Computed properties of PdCuSn2 (R3)

This crystal was derived from AuCuSn2 (R3; itself made from SnCu by substitution) by replacing Au by Pd.

Method
The geometry is from r2SCAN (VASP, 500 eV cutoff) under symmetry constraints. Values from PBEsol (VASP) and the machine-learned potential PET-MAD-S 1.6 follow a separate relaxation.

Computing times, on virtual CPUs of a shared server
Method | k-points | One run
r2SCAN (VASP) | 5×5×5 | not given
r2SCAN (GPAW) | 5×5×5 | 5.6 min on 8 CPUs
PBEsol (VASP) | 5×5×5 | not given
TPSS (VASP) | 5×5×5 | not given
PET-MAD-S 1.6 | n/a | under 1 s on 1 CPU
One run is the wall time to compute the 12-atom cell from scratch, at fixed geometry with those k-points, plus any analysis of its bands, orbitals and charges, which differs between methods.

The density of states is a broadened average over interpolated bands, and can be 20% or more from the value at the Fermi level itself.

Structure
{"space_group": "R3 (No. 146, hexagonal axes)", "abc_angstrom": [7.136, 7.136, 15.905], "angles": [90, 90, 120], "sites": [["Cu", "3a", 0, 0, 0.6654], ["Cu", "3a", 0, 0, 0.3296], ["Cu", "3a", 0, 0, 0.1708], ["Sn", "9b", 0.3339, 0.3333, 0.2513], ["Sn", "9b", 0.0004, 0.3358, 0.0819], ["Pd", "3a", 0, 0, 0.0052], ["Pd", "3a", 0, 0, 0.8299], ["Pd", "3a", 0, 0, 0.4993]]}

Properties
Formation energy (eV/atom): r2SCAN gives −0.242, PBEsol gives −0.310, PET-MAD-S 1.6 gives −0.231
Volume per atom (Å³): r2SCAN gives 19.48, PBEsol gives 19.10, PET-MAD-S 1.6 gives 19.53
Bulk modulus (GPa): PET-MAD-S 1.6 gives 90
Density of states within 0.4 eV of E_F (states/eV per atom): r2SCAN gives 0.37, PBEsol gives 0.39

It has no band gap in r2SCAN.

Stability
At 0 K, PET-MAD-S 1.6 finds no imaginary vibration at the zone centre.